Relaxed structures: SrPb4Se5

Films of SrPb4Se5 with (010) faces were cut to different thicknesses. Each has the bulk's composition, and bare surfaces. The in-plane lattice was held at the bulk's, and all atoms relaxed.

SrPb4Se5 (Immm), relaxed in r2SCAN (VASP):
{"group": "Immm", "cell": {"a": 4.387, "b": 6.197, "c": 21.947}, "sites": [["Pb", "4i", 0, 0, 0.2006], ["Pb", "4i", 0, 0, 0.3995], ["Se", "2d", 0, 0.5, 0], ["Se", "4j", 0, 0.5, 0.1995], ["Se", "4j", 0, 0.5, 0.3991], ["Sr", "2a", 0, 0, 0]]}

The (010) surface of SrPb4Se5 (Immm), 6.1 Å film, relaxed in r2SCAN (VASP):
20
Lattice="21.9468 0 0 0 4.3869 0 0 0 16.0584" pbc="T T F"
Se 0 0 6.446
Se 8.815 0 6.594
Se 13.132 0 6.594
Pb 2.12 2.193 6.637
Pb 6.526 2.193 6.596
Sr 10.973 2.193 6.634
Pb 15.421 2.193 6.596
Pb 19.826 2.193 6.637
Se 4.383 0 6.673
Se 17.564 0 6.673
Sr 0 0 9.424
Pb 8.853 0 9.421
Pb 13.094 0 9.421
Se 6.591 2.193 9.385
Se 15.356 2.193 9.385
Pb 4.447 0 9.462
Pb 17.5 0 9.462
Se 2.158 2.193 9.465
Se 19.788 2.193 9.465
Se 10.973 2.193 9.613

The (010) surface of SrPb4Se5 (Immm), 6.1 Å film, relaxed in PBEsol (Quantum ESPRESSO):
20
Lattice="21.6651 0 0 0 4.3294 0 0 0 16.0584" pbc="T T F"
Se 0 0 6.45
Se 4.321 0 6.638
Se 8.696 0 6.582
Se 12.969 0 6.582
Se 17.344 0 6.638
Pb 6.453 2.165 6.634
Pb 15.212 2.165 6.634
Pb 2.101 2.165 6.66
Sr 10.833 2.165 6.662
Pb 19.565 2.165 6.66
Sr 0 0 9.396
Pb 4.379 0 9.424
Pb 8.732 0 9.399
Pb 12.933 0 9.399
Pb 17.286 0 9.424
Se 6.511 2.165 9.42
Se 15.154 2.165 9.42
Se 2.136 2.165 9.476
Se 19.529 2.165 9.476
Se 10.833 2.165 9.608

The (010) surface of SrPb4Se5 (Immm), 9.2 Å film, relaxed in r2SCAN (VASP):
30
Lattice="21.9468 0 0 0 4.3869 0 0 0 19.1168" pbc="T T F"
Se 0 0 6.497
Se 4.377 0 6.535
Se 8.763 0 6.482
Se 13.184 0 6.482
Se 17.57 0 6.535
Sr 10.973 2.193 6.523
Pb 2.191 2.193 6.601
Pb 6.561 2.193 6.595
Pb 15.386 2.193 6.595
Pb 19.756 2.193 6.601
Sr 0 0 9.558
Pb 4.418 0 9.558
Pb 8.825 0 9.558
Pb 13.122 0 9.558
Pb 17.529 0 9.558
Se 2.201 2.193 9.558
Se 6.605 2.193 9.558
Se 10.973 2.193 9.558
Se 15.342 2.193 9.558
Se 19.746 2.193 9.558
Pb 2.191 2.193 12.516
Pb 6.561 2.193 12.522
Pb 15.386 2.193 12.522
Pb 19.756 2.193 12.516
Se 0 0 12.619
Se 4.377 0 12.582
Se 8.763 0 12.635
Se 13.184 0 12.635
Se 17.57 0 12.582
Sr 10.973 2.193 12.594

The (010) surface of SrPb4Se5 (Immm), 9.2 Å film, relaxed in PBEsol (Quantum ESPRESSO):
30
Lattice="21.6651 0 0 0 4.3294 0 0 0 19.1168" pbc="T T F"
Se 0 0 6.518
Se 8.647 0 6.514
Se 13.018 0 6.514
Se 4.319 0 6.561
Se 17.346 0 6.561
Pb 2.162 2.165 6.637
Pb 6.477 2.165 6.625
Sr 10.833 2.165 6.565
Pb 15.188 2.165 6.625
Pb 19.503 2.165 6.637
Sr 0 0 9.558
Pb 4.364 0 9.558
Pb 8.71 0 9.558
Pb 12.955 0 9.558
Pb 17.301 0 9.558
Se 2.176 2.165 9.558
Se 6.525 2.165 9.558
Se 10.833 2.165 9.558
Se 15.14 2.165 9.558
Se 19.489 2.165 9.558
Pb 2.162 2.165 12.48
Pb 6.477 2.165 12.492
Pb 15.188 2.165 12.492
Pb 19.503 2.165 12.48
Se 0 0 12.599
Se 4.319 0 12.556
Se 8.647 0 12.603
Se 13.018 0 12.603
Se 17.346 0 12.556
Sr 10.833 2.165 12.552

The (010) surface of SrPb4Se5 (Immm), 12.2 Å film, relaxed in r2SCAN (VASP):
40
Lattice="21.9468 0 0 0 4.3869 0 0 0 22.1752" pbc="T T F"
Se 0 0 6.45
Se 4.385 0 6.53
Se 8.805 0 6.462
Se 13.142 0 6.462
Se 17.562 0 6.53
Pb 6.511 2.193 6.513
Sr 10.973 2.193 6.515
Pb 15.436 2.193 6.513
Pb 2.119 2.193 6.554
Pb 19.828 2.193 6.554
Pb 8.78 0 9.345
Pb 13.166 0 9.345
Pb 4.4 0 9.393
Pb 17.546 0 9.393
Se 2.202 2.193 9.405
Se 6.596 2.193 9.357
Se 15.351 2.193 9.357
Se 19.744 2.193 9.405
Sr 0 0 9.518
Se 10.973 2.193 9.524
Se 0 0 12.651
Sr 10.973 2.193 12.658
Se 4.378 0 12.818
Se 8.771 0 12.77
Se 13.176 0 12.77
Se 17.569 0 12.818
Pb 2.193 2.193 12.831
Pb 6.573 2.193 12.782
Pb 15.374 2.193 12.782
Pb 19.754 2.193 12.831
Pb 8.854 0 15.621
Pb 13.093 0 15.621
Se 6.589 2.193 15.645
Se 15.358 2.193 15.645
Sr 0 0 15.66
Pb 4.462 0 15.663
Pb 17.485 0 15.663
Se 2.169 2.193 15.714
Se 10.973 2.193 15.725
Se 19.778 2.193 15.714

The (010) surface of SrPb4Se5 (Immm), 12.2 Å film, relaxed in PBEsol (Quantum ESPRESSO):
40
Lattice="21.6651 0 0 0 4.3294 0 0 0 22.1752" pbc="T T F"
Se 0 0 6.501
Se 8.68 0 6.52
Se 12.985 0 6.52
Se 4.324 0 6.57
Se 17.341 0 6.57
Pb 2.109 2.165 6.641
Pb 6.439 2.165 6.612
Sr 10.833 2.165 6.581
Pb 15.226 2.165 6.612
Pb 19.556 2.165 6.641
Pb 4.348 0 9.445
Pb 8.675 0 9.407
Pb 12.99 0 9.407
Pb 17.318 0 9.445
Sr 0 0 9.527
Se 2.178 2.165 9.488
Se 6.515 2.165 9.46
Se 15.15 2.165 9.46
Se 19.487 2.165 9.488
Se 10.833 2.165 9.55
Se 0 0 12.625
Sr 10.833 2.165 12.648
Se 4.318 0 12.715
Se 8.654 0 12.687
Se 13.011 0 12.687
Se 17.347 0 12.715
Pb 6.485 2.165 12.73
Pb 15.18 2.165 12.73
Pb 2.157 2.165 12.768
Pb 19.508 2.165 12.768
Pb 8.723 0 15.535
Pb 12.942 0 15.535
Sr 0 0 15.594
Pb 4.393 0 15.563
Pb 17.272 0 15.563
Se 6.508 2.165 15.605
Se 15.157 2.165 15.605
Se 2.152 2.165 15.655
Se 10.833 2.165 15.674
Se 19.513 2.165 15.655
